Relaxed structures: YAu2GaAl

One point defect at a time was put into YAu2GaAl: Ga vacancy; Au vacancy (4-fold site). The perfect cell has 30 atoms. Its lattice was held, and the atoms relaxed.

A neutral Ga vacancy in YAu2GaAl (P4/nmm), 30-atom cell, relaxed in r2SCAN:
{"group": "Cmm2", "cell": {"a": 6.051, "b": 18.153, "c": 10.655}, "sites": [["Al", "4c", 0.25, 0.25, 0.4992], ["Al", "8f", 0.2478, 0.0819, 0.5038], ["Au", "2a", 0, 0, 0.6493], ["Au", "2b", 0, 0.5, 0.3668], ["Au", "4c", 0.25, 0.25, 0.0037], ["Au", "4e", 0, 0.1648, 0.3685], ["Au", "4e", 0, 0.3331, 0.6332], ["Au", "8f", 0.2349, 0.0778, 0.9896], ["Ga", "2b", 0, 0.5, 0.1325], ["Ga", "4e", 0, 0.1653, 0.1349], ["Ga", "4e", 0, 0.3359, 0.8682], ["Y", "2a", 0, 0, 0.2429], ["Y", "2b", 0, 0.5, 0.7556], ["Y", "4e", 0, 0.167, 0.7571], ["Y", "4e", 0, 0.3311, 0.2433]]}

A neutral Ga vacancy in YAu2GaAl (P4/nmm), 30-atom cell, relaxed in PBEsol:
{"group": "Cmm2", "cell": {"a": 6.01, "b": 18.029, "c": 10.62}, "sites": [["Al", "4c", 0.25, 0.25, 0.4985], ["Al", "8f", 0.2455, 0.0811, 0.5051], ["Au", "2a", 0, 0, 0.6575], ["Au", "2b", 0, 0.5, 0.3663], ["Au", "4c", 0.25, 0.25, 0.0036], ["Au", "4e", 0, 0.1644, 0.3676], ["Au", "4e", 0, 0.3333, 0.6333], ["Au", "8f", 0.2345, 0.0775, 0.9878], ["Ga", "2b", 0, 0.5, 0.1321], ["Ga", "4e", 0, 0.1646, 0.1344], ["Ga", "4e", 0, 0.3355, 0.868], ["Y", "2a", 0, 0, 0.2422], ["Y", "2b", 0, 0.5, 0.7568], ["Y", "4e", 0, 0.1676, 0.7577], ["Y", "4e", 0, 0.3312, 0.2419]]}

A neutral Au vacancy (4-fold site) in YAu2GaAl (P4/nmm), 30-atom cell, relaxed in r2SCAN:
{"group": "C222", "cell": {"a": 6.051, "b": 18.153, "c": 10.655}, "sites": [["Al", "2c", 0, 0.5, 0.5], ["Al", "2d", 0, 0, 0.5], ["Al", "4h", 0, 0.1656, 0.5], ["Al", "4h", 0, 0.3342, 0.5], ["Au", "2b", 0, 0.5, 0], ["Au", "4g", 0, 0.1662, 0], ["Au", "4g", 0, 0.3366, 0], ["Au", "4k", 0.25, 0.25, 0.6313], ["Au", "8l", 0.2491, 0.4169, 0.3631], ["Ga", "4k", 0.25, 0.25, 0.865], ["Ga", "8l", 0.2227, 0.0743, 0.1265], ["Y", "4k", 0.25, 0.25, 0.242], ["Y", "8l", 0.2425, 0.4149, 0.7563]]}

A neutral Au vacancy (4-fold site) in YAu2GaAl (P4/nmm), 30-atom cell, relaxed in PBEsol:
{"group": "C222", "cell": {"a": 6.01, "b": 18.029, "c": 10.62}, "sites": [["Al", "2c", 0, 0.5, 0.5], ["Al", "2d", 0, 0, 0.5], ["Al", "4h", 0, 0.1651, 0.5], ["Al", "4h", 0, 0.3344, 0.5], ["Au", "2b", 0, 0.5, 0], ["Au", "4g", 0, 0.1681, 0], ["Au", "4g", 0, 0.339, 0], ["Au", "4k", 0.25, 0.25, 0.6318], ["Au", "8l", 0.2491, 0.4167, 0.3603], ["Ga", "4k", 0.25, 0.25, 0.865], ["Ga", "8l", 0.2026, 0.0684, 0.1228], ["Y", "4k", 0.25, 0.25, 0.241], ["Y", "8l", 0.2378, 0.4143, 0.7557]]}
